Crystal record: KAgIn2Se2 (P-3m1)

The starting structure is that of KCuSe (P6_3/mmc), with Cu replaced by In and half of the K replaced by Ag in one ordered arrangement.

PBE: plane-wave DFT (Quantum ESPRESSO), gave the structure
SevenNet-0: machine-learned potential, relaxed for itself

Computing times, on virtual CPUs of a shared server
Method | k-points | One run
PBE (Quantum ESPRESSO) | 10×10×3 | 1.7 min on 8 CPUs
SevenNet-0 | n/a | under 1 s on 1 CPU
One run is the wall time to compute the 6-atom cell from scratch, at fixed geometry with those k-points, plus any analysis of its bands, orbitals and charges, which differs between methods.

The density of states is a broadened average over interpolated bands, and can be 20% or more from the value at the Fermi level itself.

The crystal is trigonal (P-3m1). Its primitive cell in extended XYZ format, in Å:
6
Lattice="4.0658 0 0 -2.0329 3.5211 0 0 0 11.4788" pbc="T T T"
K 0 0 5.739
Se 0 2.347 3.407
Se 2.033 1.174 8.072
Ag 0 0 0
In 0 2.347 9.62
In 2.033 1.174 1.858

At 0 K, PBE in the program GPAW finds no imaginary vibration at the zone centre, though SevenNet-0 finds it unstable, with imaginary vibration in a supercell of 24 atoms (down to 27i cm⁻¹).

Property | PBE | SevenNet-0
Formation energy (eV/atom) | −0.507 | −0.570
Volume per atom (Å³) | 27.39 | 27.32
Bulk modulus (GPa) | n/a | 36
Density of states at E_F (states/eV per atom) | 0.24 | n/a
Shear modulus (GPa) | n/a | 10
Highest phonon at Γ (cm⁻¹) | n/a | 165

It has no band gap in PBE.